Relaxed structures: YScSe2

In YScSe2, a fraction x of the Se atoms was replaced by S. Every composition used one cell of 8 atoms with 4 of these sites, and the atoms and the lattice relaxed.

YScSe2 (started in Cm), relaxed in BEEF-vdW (VASP):
{"group": "R3m", "cell": {"a": 3.892, "c": 20.728}, "sites": [["Sc", "3a", 0, 0, 0.1761], ["Se", "3a", 0, 0, 0.5805], ["Se", "3a", 0, 0, 0.7603], ["Y", "3a", 0, 0, 0.0003]]}

Y2Sc2Se3S (Pm), relaxed in PBEsol (our DFT code):
{"group": "Pm", "cell": {"a": 6.584, "b": 3.785, "c": 7.019, "beta": 108.31}, "sites": [["S", "1b", 0.0824, 0.5, 0.7462], ["Sc", "1a", 0.1656, 0, 0.5391], ["Sc", "1b", 0.6934, 0.5, 0.5326], ["Se", "1a", 0.5788, 0, 0.738], ["Se", "1a", 0.7605, 0, 0.2752], ["Se", "1b", 0.2598, 0.5, 0.2855], ["Y", "1a", 0.0041, 0, 0.9915], ["Y", "1b", 0.4898, 0.5, 0.9951]]}

Y2Sc2Se3S (Pm), relaxed in HSE06 (our DFT code):
{"group": "Pm", "cell": {"a": 6.656, "b": 3.826, "c": 7.058, "beta": 108.41}, "sites": [["S", "1b", 0.0816, 0.5, 0.7432], ["Sc", "1a", 0.1671, 0, 0.5402], ["Sc", "1b", 0.6928, 0.5, 0.5346], ["Se", "1a", 0.5783, 0, 0.7366], ["Se", "1a", 0.7613, 0, 0.2772], ["Se", "1b", 0.2597, 0.5, 0.2858], ["Y", "1a", 0.0039, 0, 0.9907], ["Y", "1b", 0.4898, 0.5, 0.9949]]}

YScSeS (Pm), relaxed in PBEsol (our DFT code):
{"group": "Pm", "cell": {"a": 6.528, "b": 3.744, "c": 6.953, "beta": 108.36}, "sites": [["S", "1a", 0.7613, 0, 0.2755], ["S", "1b", 0.0858, 0.5, 0.7513], ["Sc", "1a", 0.1548, 0, 0.5353], ["Sc", "1b", 0.7002, 0.5, 0.5251], ["Se", "1a", 0.5748, 0, 0.7318], ["Se", "1b", 0.2597, 0.5, 0.2867], ["Y", "1a", 0.9991, 0, 0.9952], ["Y", "1b", 0.4986, 0.5, 0.0022]]}

YScSeS (Pm), relaxed in BEEF-vdW (VASP):
{"group": "Pm", "cell": {"a": 6.634, "b": 3.805, "c": 7.079, "beta": 108.31}, "sites": [["S", "1a", 0.7619, 0, 0.2765], ["S", "1b", 0.0857, 0.5, 0.7497], ["Sc", "1a", 0.1537, 0, 0.5347], ["Sc", "1b", 0.7011, 0.5, 0.5254], ["Se", "1a", 0.5746, 0, 0.7311], ["Se", "1b", 0.2588, 0.5, 0.2862], ["Y", "1a", 0.9995, 0, 0.9957], ["Y", "1b", 0.4991, 0.5, 0.0038]]}

YScSeS (Pm), relaxed in HSE06 (our DFT code):
{"group": "Pm", "cell": {"a": 6.595, "b": 3.782, "c": 6.996, "beta": 108.43}, "sites": [["S", "1a", 0.7622, 0, 0.2781], ["S", "1b", 0.0854, 0.5, 0.7482], ["Sc", "1a", 0.1565, 0, 0.5357], ["Sc", "1b", 0.6993, 0.5, 0.5277], ["Se", "1a", 0.5743, 0, 0.7311], ["Se", "1b", 0.2591, 0.5, 0.2865], ["Y", "1a", 0.999, 0, 0.9939], ["Y", "1b", 0.4985, 0.5, 0.002]]}

Y2Sc2SeS3 (Pm), relaxed in PBEsol (our DFT code):
{"group": "Pm", "cell": {"a": 6.447, "b": 3.707, "c": 6.901, "beta": 108.21}, "sites": [["S", "1a", 0.5824, 0, 0.7458], ["S", "1a", 0.7596, 0, 0.285], ["S", "1b", 0.2606, 0.5, 0.2762], ["Sc", "1a", 0.1895, 0, 0.5219], ["Sc", "1b", 0.6622, 0.5, 0.5278], ["Se", "1b", 0.0789, 0.5, 0.7385], ["Y", "1a", 0.9939, 0, 0.0059], ["Y", "1b", 0.5073, 0.5, 0.002]]}

Y2Sc2SeS3 (Pm), relaxed in HSE06 (our DFT code):
{"group": "Pm", "cell": {"a": 6.515, "b": 3.742, "c": 6.948, "beta": 108.31}, "sites": [["S", "1a", 0.5818, 0, 0.7433], ["S", "1a", 0.7592, 0, 0.2857], ["S", "1b", 0.2614, 0.5, 0.2783], ["Sc", "1a", 0.1893, 0, 0.5237], ["Sc", "1b", 0.6637, 0.5, 0.5286], ["Se", "1b", 0.0785, 0.5, 0.7373], ["Y", "1a", 0.9935, 0, 0.0054], ["Y", "1b", 0.5069, 0.5, 0.0009]]}

YScS2 (Cm), relaxed in r2SCAN (our DFT code):
{"group": "Cm", "cell": {"a": 6.456, "b": 3.726, "c": 6.877, "beta": 108.25}, "sites": [["S", "2a", 0.0801, 0.5, 0.7402], ["S", "2a", 0.2607, 0.5, 0.282], ["Sc", "2a", 0.1772, 0, 0.5316], ["Y", "2a", 0.4992, 0.5, 0.9978]]}

YScS2 (Cm), relaxed in PBEsol (our DFT code):
{"group": "Cm", "cell": {"a": 6.37, "b": 3.676, "c": 6.8, "beta": 108.21}, "sites": [["S", "2a", 0.0806, 0.5, 0.742], ["S", "2a", 0.2604, 0.5, 0.281], ["Sc", "2a", 0.177, 0, 0.5309], ["Y", "2a", 0.4991, 0.5, 0.9977]]}

YScS2 (Cm), relaxed in BEEF-vdW (VASP):
{"group": "Cm", "cell": {"a": 6.468, "b": 3.733, "c": 6.91, "beta": 108.19}, "sites": [["S", "2a", 0.0801, 0.5, 0.7405], ["S", "2a", 0.2606, 0.5, 0.2814], ["Sc", "2a", 0.177, 0, 0.531], ["Y", "2a", 0.4995, 0.5, 0.9987]]}

YScS2 (Cm), relaxed in HSE06 (our DFT code):
{"group": "Cm", "cell": {"a": 6.437, "b": 3.713, "c": 6.839, "beta": 108.3}, "sites": [["S", "2a", 0.2392, 0, 0.7177], ["S", "2a", 0.4201, 0, 0.2602], ["Sc", "2a", 0.3224, 0.5, 0.4675], ["Y", "2a", 0.0011, 0, 0.0029]]}
